Orthorhombic Zr4Co4NiPd from first principles

Zr4Co4NiPd was modelled from Zr2Co2Ni (Immm) by making a 2 + 2 superlattice of Ni and Pd (001) planes (on the ordered crystal's own axes).

r2SCAN: meta-GGA DFT (VASP), gave the structure
PBEsol: plane-wave DFT (VASP), relaxed for itself
PET-OMat-S: machine-learned potential, relaxed for itself

Computing times, on virtual CPUs of a shared Intel Xeon server
Method | k-points | One run
r2SCAN (VASP) | 8×7×2 | not given
r2SCAN (GPAW) | 8×7×2 | 26 min on 8 CPUs
PBEsol (VASP) | 8×7×2 | not given
MGGAC (VASP) | 8×7×2 | not given
PET-OMat-S | n/a | under 1 s on 1 CPU
One run is the wall time to compute the 20-atom cell from scratch, at fixed geometry with those k-points, plus any analysis of its bands, orbitals and charges, which differs between methods.

The properties listed below are for a state with no moment on Co or Ni. The density of states is a broadened average over interpolated bands, and can be 20% or more from the value at the Fermi level itself.

{"space_group": "Pmmn (No. 59, origin choice 1)", "abc_angstrom": [4.07, 5.137, 14.747], "angles": [90, 90, 90], "sites": [["Co", "4e", 0, 0.2918, 0.6259], ["Co", "4e", 0, 0.2803, 0.1238], ["Pd", "2b", 0, 0.5, 0.3726], ["Ni", "2b", 0.5, 0, 0.1233], ["Zr", "2a", 0, 0, 0.4813], ["Zr", "2a", 0, 0, 0.9818], ["Zr", "2a", 0, 0, 0.2647], ["Zr", "2a", 0, 0, 0.7729]]}

Formation energy (eV/atom): r2SCAN gives −0.263, PBEsol gives −0.385, PET-OMat-S gives −0.369
Volume per atom (Å³): r2SCAN gives 15.42, PBEsol gives 15.06, PET-OMat-S gives 15.64
Bulk modulus (GPa): PET-OMat-S gives 153
Density of states within 0.4 eV of E_F (states/eV per atom): r2SCAN gives 0.97, PBEsol gives 1.06

It has no band gap in r2SCAN, and the states at the Fermi level are mainly Co d and Zr d.

At 0 K, PET-OMat-S finds no imaginary vibration in a supercell of 80 atoms.